Relaxed structures: ZnO

Films of ZnO with (10-10) faces were cut to different thicknesses. Each has the bulk's composition, and bare surfaces. The in-plane lattice was held at the bulk's, and all atoms relaxed.

The (10-10) surface of ZnO (P63mc), 5.7 Å film, relaxed in r2SCAN (VASP):
8
Lattice="3.2386 0 0 0 5.2311 0 0 0 16.7953" pbc="T T F"
O 1.619 3.305 6.494
Zn 1.619 5.094 6.987
Zn 0 2.617 7.19
O 0 0.699 7.541
O 0 3.314 9.254
Zn 0 0.001 9.605
Zn 1.619 2.478 9.809
O 1.619 0.69 10.301

The (10-10) surface of ZnO (P63mc), 8.5 Å film, relaxed in r2SCAN (VASP):
12
Lattice="3.2386 0 0 0 5.2311 0 0 0 19.6418" pbc="T T F"
O 1.619 3.257 6.544
Zn 1.619 5.074 6.902
Zn 0 2.635 7.344
O 0 0.667 7.518
O 0 3.293 9.311
Zn 0 0.031 9.46
Zn 1.619 2.647 10.182
O 1.619 0.677 10.33
O 1.619 3.282 12.124
Zn 1.619 0.019 12.298
Zn 0 2.458 12.74
O 0 0.642 13.098

The (10-10) surface of ZnO (P63mc), 11.4 Å film, relaxed in r2SCAN (VASP):
16
Lattice="3.2386 0 0 0 5.2311 0 0 0 22.4883" pbc="T T F"
O 1.619 3.246 6.575
Zn 1.619 5.067 6.905
Zn 0 2.631 7.39
O 0 0.658 7.525
O 0 3.272 9.347
Zn 0 0.008 9.446
O 1.619 0.665 10.333
Zn 1.619 2.651 10.261
Zn 1.619 0.035 12.227
O 1.619 3.281 12.155
Zn 0 2.624 13.042
O 0 0.657 13.141
O 0 3.273 14.963
Zn 0 0.016 15.098
Zn 1.619 2.451 15.583
O 1.619 0.63 15.913
